Relaxed structures: HfTaS3Se

In HfTaS3Se, one Hf atom in 4 was replaced by Y or Nb. All runs used one cell of 24 atoms, in which the atoms and the lattice relaxed.

Y substituting for Hf in HfTaS3Se (P3m1), 1 in 4, relaxed in PBE+D3(BJ):
{"group": "P3m1", "cell": {"a": 7.072, "c": 11.515}, "sites": [["Hf", "3d", 0.0001, 0.5, 0.9978], ["S", "1b", "1/3", "2/3", 0.1287], ["S", "1b", "1/3", "2/3", 0.632], ["S", "1c", "2/3", "1/3", 0.8679], ["S", "3d", 0.1746, 0.3493, 0.8656], ["S", "3d", 0.3332, 0.1666, 0.6325], ["S", "3d", 0.3489, 0.1744, 0.1311], ["Se", "1c", "2/3", "1/3", 0.3652], ["Se", "3d", 0.1666, 0.3333, 0.365], ["Ta", "1a", 0, 0, 0.5081], ["Ta", "3d", 0.5001, 0.0001, 0.5082], ["Y", "1a", 0, 0, 0.9978]]}

Nb substituting for Hf in HfTaS3Se (P3m1), 1 in 4, relaxed in PBE+D3(BJ):
{"group": "P3m1", "cell": {"a": 6.914, "c": 11.679}, "sites": [["Hf", "3d", 0.5, 0, 0.997], ["Nb", "1a", 0, 0, 0.997], ["S", "1b", "1/3", "2/3", 0.1281], ["S", "1b", "1/3", "2/3", 0.6346], ["S", "1c", "2/3", "1/3", 0.8664], ["S", "3d", 0.1636, 0.3273, 0.8673], ["S", "3d", 0.3275, 0.1637, 0.1271], ["S", "3d", 0.3331, 0.1665, 0.6344], ["Se", "1c", "2/3", "1/3", 0.3653], ["Se", "3d", 0.1666, 0.3331, 0.3654], ["Ta", "1a", 0, 0, 0.5087], ["Ta", "3d", 0.5, 0, 0.5087]]}
